Computed properties of CaLa2IrO6 (R-3)

This crystal was derived from CaLa2CoO6 (R-3) by replacing Co by Ir.

How was it computed?
We optimised the atoms and lattice with plane-wave PBEsol in our DFT code, keeping the symmetry. For comparison we relaxed it with the machine-learned potential MACE-MPA-0 and GAM (VASP).

Computing times, on virtual CPUs of a shared AMD EPYC server
Method | k-points | One run
PBEsol (our DFT code) | 8×8×8 | 82 s on 1 CPU
GAM (VASP) | 8×8×8 | not given
r2SCAN (our DFT code) | 8×8×8 | 94 s on 1 CPU
HSE12 (VASP) | 4×4×4 | not given
MACE-MPA-0 | n/a | under 1 s on 1 CPU
One run is the wall time to compute the 10-atom cell from scratch, at fixed geometry with those k-points, plus any analysis of its bands, orbitals and charges, which differs between methods.

PBEsol often misses the gap of magnetic compounds like this one. GAM is a nonseparable gradient functional of the Minnesota family, made for molecules, including those with transition metals. Bulk CaLa2IrO6 was computed with parallel spins. At its relaxed geometry under PBEsol, the lower of two antiparallel starts ends about 20 meV per magnetic atom higher, and no other order was tried.

Where are the atoms?
{"space_group": "R-3 (No. 148, hexagonal axes)", "abc_angstrom": [5.902, 5.902, 13.424], "angles": [90, 90, 120], "sites": [["O", "18f", 0.0308, 0.4153, 0.2505], ["Ca", "3a", 0, 0, 0], ["Ir", "3b", 0, 0, 0.5], ["La", "6c", 0, 0, 0.264]]}

What does the calculation predict?
Property | Method and value
Formation energy (eV/atom) | PBEsol gives −2.595, GAM gives −2.181
Spin moment per atom (μB) | PBEsol gives 0.10, GAM gives 0.10
Volume per atom (Å³) | PBEsol gives 13.50, MACE-MPA-0 gives 14.09, GAM gives 14.39
Bulk modulus (GPa) | PBEsol gives 123, MACE-MPA-0 gives 105

It has no band gap in PBEsol, and the states at the Fermi level are mainly Ir d and O p. The hybrid HSE06 in our DFT code has no result, as its electronic state failed the program's own checks. The hybrid HSE06 in the program VASP has no result, as it failed a test of convergence.

What is known of its stability?
At 0 K, PBEsol finds no imaginary vibration at the zone centre, though r2SCAN in our DFT code finds it unstable, with imaginary vibration at the zone centre (down to 1100i cm⁻¹).